Relaxed structures: Ni2GaSb

Films of Ni2GaSb with (100) faces were cut to different thicknesses. Each has the bulk's composition, and bare surfaces. Indices refer to the conventional cell of the ordered crystal (Pmn21). The in-plane lattice was held at the bulk's, and all atoms relaxed.

Ni2GaSb (Pmn21), relaxed in PBE (CP2K):
{"group": "Pmn2_1", "cell": {"a": 3.719, "b": 5.637, "c": 6.031}, "sites": [["Ga", "2a", 0, 0.4465, 0.0997], ["Ni", "2a", 0, 0.2765, 0.683], ["Ni", "2a", 0, 0.7426, 0.8087], ["Sb", "2a", 0, 0.9354, 0.4086]]}

The (100) surface of Ni2GaSb (Pmn21), 5.5 Å film, relaxed in PBE (CP2K):
12
Lattice="5.6358 0 0 0 6.0321 0 0 0 16.6656" pbc="T T F"
Sb 5.341 0.506 6.251
Ni 4.167 4.272 6.597
Ni 1.599 4.836 6.628
Ga 2.506 2.55 6.723
Ni 1.309 1.085 8.333
Ni 4.181 1.677 8.333
Sb 0.225 3.561 8.333
Ga 3.133 5.54 8.333
Ga 2.506 2.55 9.943
Ni 1.599 4.836 10.038
Ni 4.167 4.272 10.068
Sb 5.341 0.506 10.415

The (100) surface of Ni2GaSb (Pmn21), 7.3 Å film, relaxed in PBE (CP2K):
16
Lattice="5.6358 0 0 0 6.0321 0 0 0 18.4984" pbc="T T F"
Sb 0 0.598 5.9
Ga 2.817 2.745 6.787
Ni 1.544 4.819 6.777
Ni 4.091 4.818 6.777
Ni 1.402 1.198 8.022
Ni 4.233 1.198 8.022
Sb 0 3.43 8.27
Ga 2.818 5.323 8.743
Ga 2.818 2.307 9.756
Sb 0 0.414 10.228
Ni 1.403 4.214 10.477
Ni 4.234 4.214 10.476
Ni 1.544 1.802 11.721
Ni 4.092 1.803 11.721
Ga 2.819 5.761 11.712
Sb 0 3.614 12.598
